Relaxed structures from a DFT study of Ge on Pb's site in Pb2ZrTiO6 (R3m)

They can include metastable forms and reference structures, such as a clean host or a free molecule. Learned potentials proposed many of the starting structures, and made any amorphous part.

A periodic cell (GeO36Pb11Ti6Zr6, charge +2), relaxed in DD-RSH-CAM:
60
Lattice="5.7339 -6.621 -4.7477 -2.867 8.2762 -4.7477 5.7339 6.621 4.7477" pbc="T T T"
O 4.426 2.254 -7.33
Ti 3.069 1.61 -6.291
O 2.689 3.3 -5.422
O 5.745 -1.678 -5.297
O 7.165 5.649 -5.323
O 1.387 5.732 -5.225
O 4.404 5.911 -5.216
O 4.113 0.753 -5.095
Pb 0.245 3.521 -5.053
Pb 6.017 3.396 -4.988
Pb 3.035 -1.464 -4.845
Zr 2.999 5.04 -3.956
Zr 8.683 5.107 -3.929
Zr 5.859 -0.022 -3.832
O 7.505 9.218 -3.426
O 4.294 -1.016 -2.865
O 4.299 3.971 -2.872
O 7.066 4.033 -2.853
O 1.459 8.999 -2.948
O 7.384 -0.757 -2.764
O 1.368 3.886 -2.821
O 2.761 6.625 -2.771
O 5.602 1.661 -2.747
Pb 8.648 1.74 -2.667
O 8.453 6.615 -2.65
O 4.312 8.909 -2.725
Pb 5.544 -3.37 -2.566
Pb 3.17 1.823 -2.614
Pb 5.991 6.624 -2.455
Pb 0.287 6.871 -2.54
Ti -0.029 3.562 -1.674
Ti 8.621 -1.72 -1.617
Ti 5.798 3.342 -1.609
Ti 2.851 -1.607 -1.506
Ti 2.976 8.271 -1.439
O 9.2 0.132 -0.763
O 4.1 2.543 -0.552
O 9.85 2.661 -0.589
O 5.644 4.968 -0.645
O 1.318 7.536 -0.551
O 3.021 -0.074 -0.548
Ge 10.791 1.119 -0.467
O 6.996 2.42 -0.485
O 6.996 7.526 -0.534
O 2.77 9.856 -0.51
O 4.322 12.397 -0.548
O 0.904 2.057 -0.284
O 4.119 7.391 -0.32
Pb 3.171 4.958 -0.205
Pb 5.478 0.073 -0.107
Zr 2.729 1.655 0.833
Zr 8.377 1.71 0.852
Zr 5.806 6.588 0.9
O 4.35 5.387 1.754
O 7.288 5.592 1.847
O 4.389 10.637 1.859
O 2.755 3.324 1.965
O 8.715 3.194 2.065
Pb 5.683 3.45 2.277
O 5.406 7.911 2.435
